Relaxed structures: CdZn3O4

Biaxial strain was applied to CdZn3O4 in the (001) plane. Positive strain is tensile. Indices refer to the conventional cell of the ordered crystal (Cm). The atoms and the rest of the lattice relaxed, so that the only stress is the imposed one.

CdZn3O4 (Cm), +1.2% biaxial strain in the (001) plane, relaxed in PBEsol (Quantum ESPRESSO):
{"group": "Cm", "cell": {"a": 12.15, "b": 3.341, "c": 5.707, "beta": 117.09}, "sites": [["Cd", "2a", 0.0038, 0, 0.672], ["O", "2a", 0.187, 0.5, 0.3527], ["O", "2a", 0.2045, 0, 0.8789], ["O", "2a", 0.4246, 0, 0.7783], ["O", "2a", 0.4398, 0.5, 0.2498], ["Zn", "2a", 0, 0.5, 0.1625], ["Zn", "2a", 0.2442, 0, 0.5754], ["Zn", "2a", 0.2567, 0.5, 0.0909]]}

CdZn3O4 (Cm), +2.4% biaxial strain in the (001) plane, relaxed in PBEsol (Quantum ESPRESSO):
{"group": "Cm", "cell": {"a": 12.044, "b": 3.381, "c": 5.659, "beta": 115.64}, "sites": [["Cd", "2a", 0.496, 0.5, 0.3305], ["O", "2a", 0.0607, 0, 0.7537], ["O", "2a", 0.0751, 0.5, 0.2234], ["O", "2a", 0.2959, 0.5, 0.1166], ["O", "2a", 0.3132, 0, 0.642], ["Zn", "2a", 0.2435, 0, 0.9103], ["Zn", "2a", 0.2551, 0.5, 0.4241], ["Zn", "2a", 0.4999, 0, 0.8388]]}

CdZn3O4 (Cm), +3.6% biaxial strain in the (001) plane, relaxed in PBEsol (Quantum ESPRESSO):
{"group": "Cm", "cell": {"a": 11.944, "b": 3.421, "c": 5.611, "beta": 114.17}, "sites": [["Cd", "2a", 0.0044, 0, 0.6674], ["O", "2a", 0.1863, 0.5, 0.3629], ["O", "2a", 0.2036, 0, 0.8877], ["O", "2a", 0.4252, 0, 0.7746], ["O", "2a", 0.4389, 0.5, 0.243], ["Zn", "2a", 0.0002, 0.5, 0.16], ["Zn", "2a", 0.2456, 0, 0.5762], ["Zn", "2a", 0.2564, 0.5, 0.0888]]}

CdZn3O4 (Cm), +3.6% biaxial strain in the (001) plane, other dimensions held, relaxed in PBEsol (Quantum ESPRESSO):
{"group": "Cm", "cell": {"a": 12.392, "b": 3.421, "c": 5.799, "beta": 116.72}, "sites": [["Cd", "2a", 0.4968, 0.5, 0.3289], ["O", "2a", 0.0611, 0, 0.7513], ["O", "2a", 0.0741, 0.5, 0.2211], ["O", "2a", 0.2967, 0.5, 0.1223], ["O", "2a", 0.3127, 0, 0.6458], ["Zn", "2a", 0.0005, 0.5, 0.8376], ["Zn", "2a", 0.2436, 0, 0.9107], ["Zn", "2a", 0.2539, 0.5, 0.4217]]}
